Relaxed structures: MgH2O2

Hydrostatic pressure was applied to MgH2O2. The atoms and the lattice relaxed at each pressure.

MgH2O2 (P-3m1), relaxed in PBEsol+D3(BJ) (GPAW):
{"group": "P-3m1", "cell": {"a": 3.129, "c": 4.482}, "sites": [["H", "2d", "1/3", "2/3", 0.4498], ["Mg", "1a", 0, 0, 0], ["O", "2d", "1/3", "2/3", 0.2319]]}

MgH2O2 (P-3m1), relaxed in r2SCAN+D4 (VASP):
{"group": "P-3m1", "cell": {"a": 3.123, "c": 4.603}, "sites": [["H", "2d", "1/3", "2/3", 0.4344], ["Mg", "1a", 0, 0, 0], ["O", "2d", "1/3", "2/3", 0.2251]]}

MgH2O2 (P-3m1), at 1.5 GPa, relaxed in r2SCAN+D3(BJ) (VASP):
{"group": "P-3m1", "cell": {"a": 3.102, "c": 4.515}, "sites": [["H", "2d", "1/3", "2/3", 0.443], ["Mg", "1a", 0, 0, 0], ["O", "2d", "1/3", "2/3", 0.2296]]}

MgH2O2 (P-3m1), at 1.5 GPa, relaxed in PBE+D3(BJ) (Quantum ESPRESSO):
{"group": "P-3m1", "cell": {"a": 3.142, "c": 4.535}, "sites": [["H", "2d", "1/3", "2/3", 0.4453], ["Mg", "1a", 0, 0, 0], ["O", "2d", "1/3", "2/3", 0.2294]]}

MgH2O2 (P-3m1), at 1.5 GPa, relaxed in PBEsol+D3(BJ) (GPAW):
{"group": "P-3m1", "cell": {"a": 3.112, "c": 4.431}, "sites": [["H", "2d", "1/3", "2/3", 0.4549], ["Mg", "1a", 0, 0, 0], ["O", "2d", "1/3", "2/3", 0.2344]]}

MgH2O2 (P-3m1), at 1.5 GPa, relaxed in r2SCAN+D4 (VASP):
{"group": "P-3m1", "cell": {"a": 3.108, "c": 4.536}, "sites": [["H", "2d", "1/3", "2/3", 0.4408], ["Mg", "1a", 0, 0, 0], ["O", "2d", "1/3", "2/3", 0.2284]]}

MgH2O2 (P-3m1), at 3 GPa, relaxed in r2SCAN+D3(BJ) (VASP):
{"group": "P-3m1", "cell": {"a": 3.088, "c": 4.466}, "sites": [["H", "2d", "1/3", "2/3", 0.4476], ["Mg", "1a", 0, 0, 0], ["O", "2d", "1/3", "2/3", 0.232]]}

MgH2O2 (P-3m1), at 3 GPa, relaxed in PBE+D3(BJ) (Quantum ESPRESSO):
{"group": "P-3m1", "cell": {"a": 3.126, "c": 4.481}, "sites": [["H", "2d", "1/3", "2/3", 0.4506], ["Mg", "1a", 0, 0, 0], ["O", "2d", "1/3", "2/3", 0.2321]]}

MgH2O2 (P-3m1), at 3 GPa, relaxed in PBEsol+D3(BJ) (GPAW):
{"group": "P-3m1", "cell": {"a": 3.097, "c": 4.39}, "sites": [["H", "2d", "1/3", "2/3", 0.4591], ["Mg", "1a", 0, 0, 0], ["O", "2d", "1/3", "2/3", 0.2365]]}

MgH2O2 (P-3m1), at 3 GPa, relaxed in r2SCAN+D4 (VASP):
{"group": "P-3m1", "cell": {"a": 3.093, "c": 4.484}, "sites": [["H", "2d", "1/3", "2/3", 0.4457], ["Mg", "1a", 0, 0, 0], ["O", "2d", "1/3", "2/3", 0.231]]}

MgH2O2 (P-3m1), at 6 GPa, relaxed in r2SCAN+D3(BJ) (VASP):
{"group": "P-3m1", "cell": {"a": 3.062, "c": 4.391}, "sites": [["H", "2d", "1/3", "2/3", 0.4548], ["Mg", "1a", 0, 0, 0], ["O", "2d", "1/3", "2/3", 0.2356]]}

MgH2O2 (P-3m1), at 6 GPa, relaxed in PBE+D3(BJ) (Quantum ESPRESSO):
{"group": "P-3m1", "cell": {"a": 3.097, "c": 4.399}, "sites": [["H", "2d", "1/3", "2/3", 0.4587], ["Mg", "1a", 0, 0, 0], ["O", "2d", "1/3", "2/3", 0.2361]]}

MgH2O2 (P-3m1), at 6 GPa, relaxed in PBEsol+D3(BJ) (GPAW):
{"group": "P-3m1", "cell": {"a": 3.069, "c": 4.323}, "sites": [["H", "2d", "1/3", "2/3", 0.4659], ["Mg", "1a", 0, 0, 0], ["O", "2d", "1/3", "2/3", 0.2399]]}

MgH2O2 (P-3m1), at 6 GPa, relaxed in r2SCAN+D4 (VASP):
{"group": "P-3m1", "cell": {"a": 3.067, "c": 4.405}, "sites": [["H", "2d", "1/3", "2/3", 0.4533], ["Mg", "1a", 0, 0, 0], ["O", "2d", "1/3", "2/3", 0.2348]]}
